VIr2NbO8 (Cmm2)

VIr2NbO8 was modelled from VHf2NbO8 (Cmm2; itself made from VO2 by substitution) by replacing Hf by Ir.

Method
r2SCAN: meta-GGA DFT (VASP), gave the structure
PBEsol: plane-wave DFT (VASP), relaxed for itself
LDA+U: plane-wave DFT (GPAW; U = 3.25 eV on V 3d), at the r2SCAN geometry
PET-OMat-S: machine-learned potential, relaxed for itself

Computing times, on virtual CPUs of a shared Intel Xeon server
Method | k-points | One run
r2SCAN (VASP) | 7×7×5 | not given
r2SCAN (GPAW) | 7×7×5 | 4 min on 8 CPUs
PBEsol (VASP) | 7×7×5 | not given
LDA+U (GPAW) | 7×7×5 | 2.6 min on 6 CPUs
SCAN (VASP) | 7×7×5 | not given
PET-OMat-S | n/a | under 1 s on 1 CPU
One run is the wall time to compute the 12-atom cell from scratch, at fixed geometry with those k-points, plus any analysis of its bands, orbitals and charges, which differs between methods.

Spin-orbit coupling is left out of the properties listed below, though the crystal holds Ir.

Structure
The crystal is orthorhombic (Cmm2). Its primitive cell in extended XYZ format, in Å:
12
Lattice="-3.3035 -3.3429 0 -3.3035 3.3429 0 0 0 -5.8677" pbc="T T T"
O -3.303 -1.302 -0.026
O -3.303 1.302 -0.026
O -1.344 0 -4.284
O -5.263 0 -4.284
O -3.303 -1.44 -2.877
O -3.303 1.44 -2.877
O -1.254 0 -1.558
O -5.353 0 -1.558
V 0 0 -3.081
Nb -3.303 0 -1.543
Ir 0 0 -5.828
Ir -3.303 0 -4.33

Properties
Property | Method and value
Band gap (eV) | r2SCAN gives 0.42, PBEsol gives 0.29, LDA+U gives 0.29
Formation energy (eV/atom) | r2SCAN gives −1.907, PBEsol gives −1.788
Volume per atom (Å³) | r2SCAN gives 10.80, PBEsol gives 10.66, PET-OMat-S gives 11.25
Bulk modulus (GPa) | PET-OMat-S gives 222

In r2SCAN the gap is indirect; the valence edge is mainly Ir d and O p; the conduction edge is mainly V d.

Stability
At 0 K, PET-OMat-S finds no imaginary vibration in a supercell of 48 atoms.